Relaxed structures: PtAl

Films of PtAl with (110) faces were cut to different thicknesses. Each has the bulk's composition, and bare surfaces. The in-plane lattice was held at the bulk's, and all atoms relaxed.

The (110) surface of PtAl (Pm-3m), 6.6 Å film, relaxed in PBE (Quantum ESPRESSO):
6
Lattice="3.0879 0 0 0 4.367 0 0 0 17.3742" pbc="T T F"
Al 1.544 0 6.451
Pt 0 2.183 6.64
Pt 0 0 8.687
Al 1.544 2.183 8.687
Pt 0 2.183 10.735
Al 1.544 0 10.923

The (110) surface of PtAl (Pm-3m), 10.9 Å film, relaxed in PBE (Quantum ESPRESSO):
10
Lattice="3.0879 0 0 0 4.367 0 0 0 21.7485" pbc="T T F"
Al 1.544 0 6.463
Pt 0 2.183 6.616
Al 1.544 2.183 8.648
Pt 0 0 8.773
Al 1.544 0 10.874
Pt 0 2.183 10.874
Pt 0 0 12.975
Al 1.544 2.183 13.1
Pt 0 2.183 15.133
Al 1.544 0 15.285

The (110) surface of PtAl (Pm-3m), 15.3 Å film, relaxed in PBE (Quantum ESPRESSO):
14
Lattice="3.0879 0 0 0 4.367 0 0 0 26.1227" pbc="T T F"
Al 1.544 0 6.468
Pt 0 2.183 6.625
Al 1.544 2.183 8.647
Pt 0 0 8.765
Pt 0 2.183 10.829
Al 1.544 0 10.899
Pt 0 0 13.061
Al 1.544 2.183 13.061
Al 1.544 0 15.224
Pt 0 2.183 15.293
Pt 0 0 17.358
Al 1.544 2.183 17.475
Pt 0 2.183 19.498
Al 1.544 0 19.655

The (110) surface of PtAl (Pm-3m), 19.7 Å film, relaxed in PBE (Quantum ESPRESSO):
18
Lattice="3.0879 0 0 0 4.367 0 0 0 30.497" pbc="T T F"
Al 1.544 0 6.462
Pt 0 2.183 6.622
Al 1.544 2.183 8.649
Pt 0 0 8.757
Pt 0 2.183 10.838
Al 1.544 0 10.897
Pt 0 0 13.063
Al 1.544 2.183 13.053
Al 1.544 0 15.248
Pt 0 2.183 15.248
Pt 0 0 17.434
Al 1.544 2.183 17.444
Al 1.544 0 19.6
Pt 0 2.183 19.659
Pt 0 0 21.74
Al 1.544 2.183 21.848
Pt 0 2.183 23.875
Al 1.544 0 24.035
